Relaxed structures: La5Ru2Sn

One point defect at a time was put into La5Ru2Sn: Ru-on-La antisite (site 3 of 3); O interstitial. The perfect cell has 32 atoms. Its lattice was held, and the atoms relaxed.

A neutral Ru-on-La antisite (site 3 of 3) in La5Ru2Sn (Fmmm), 32-atom cell, relaxed in PBEsol:
32
Lattice="-3.9513 -3.9513 -6.9983 -3.9513 -3.9513 6.9983 -7.9024 7.9024 0" pbc="T T T"
La -7.91 -0.041 -6.928
La -5.156 -1.268 -5.155
La -10.601 1.224 -5.178
Sn -8.027 -0.365 -3.67
Sn -3.977 -3.965 -3.498
La -9.172 2.526 -1.917
La -6.544 -2.724 -1.773
La -10.479 -1.375 -1.836
La -2.549 -1.402 -1.752
La -5.129 1.177 -1.815
La -13.128 1.274 -1.846
Ru -6.886 2.934 -0.163
Ru -6.721 -5.133 -0.014
Ru -12.906 -1.183 0.025
Ru -10.671 1.052 0.025
Ru -9.061 5.11 -0.042
Ru -8.91 -2.944 0.113
Ru -5.197 -0.846 0.115
La -7.862 0.008 0.07
Ru -3.106 1.246 0.115
La -11.732 3.99 0.081
La -7.941 7.781 0.081
Ru -5.641 1.689 1.519
La -6.634 -2.746 1.843
La -13.07 1.216 1.818
La -9.126 2.698 1.82
La -10.485 -1.369 1.926
La -3.226 -0.726 1.903
Sn -7.538 0.125 3.328
Sn -3.938 -3.925 3.501
La -10.428 1.27 5.082
La -5.179 -1.359 5.225

A neutral O interstitial in La5Ru2Sn (Fmmm), 32-atom cell, relaxed in PBEsol:
33
Lattice="-3.9513 -3.9513 -6.9983 -3.9513 -3.9513 6.9983 -7.9024 7.9024 0" pbc="T T T"
La -5.243 -1.292 -5.214
La -10.596 1.258 -5.229
Sn -7.949 -0.035 -3.525
Sn -11.889 3.905 -3.525
La -6.684 -2.733 -1.963
La -9.205 2.648 -1.922
La -10.626 -1.291 -1.796
La -2.689 -1.325 -1.84
La -13.145 1.228 -1.796
La -5.276 1.262 -1.84
Ru -6.835 2.821 -0.161
Ru -9.033 5.019 -0.161
La -3.991 -3.972 -0.017
Ru -13.008 -1.154 -0.02
Ru -5.1 -1.149 0.011
La -7.923 -0.04 -0.017
La -0.042 -0.023 -0.018
Ru -10.762 1.091 -0.02
Ru -2.865 1.087 0.011
La -3.974 3.909 -0.018
Ru -6.8 -5.117 0.061
Ru -9.068 -2.848 0.061
La -6.674 -2.723 1.785
La -9.219 2.635 1.77
La -10.615 -1.301 1.878
La -2.756 -1.258 1.888
La -13.155 1.238 1.878
La -5.21 1.196 1.888
Sn -7.93 -0.016 3.473
O -3.982 -0.031 3.497
Sn -11.87 3.923 3.473
La -5.232 -1.281 5.035
La -10.618 1.236 5.076
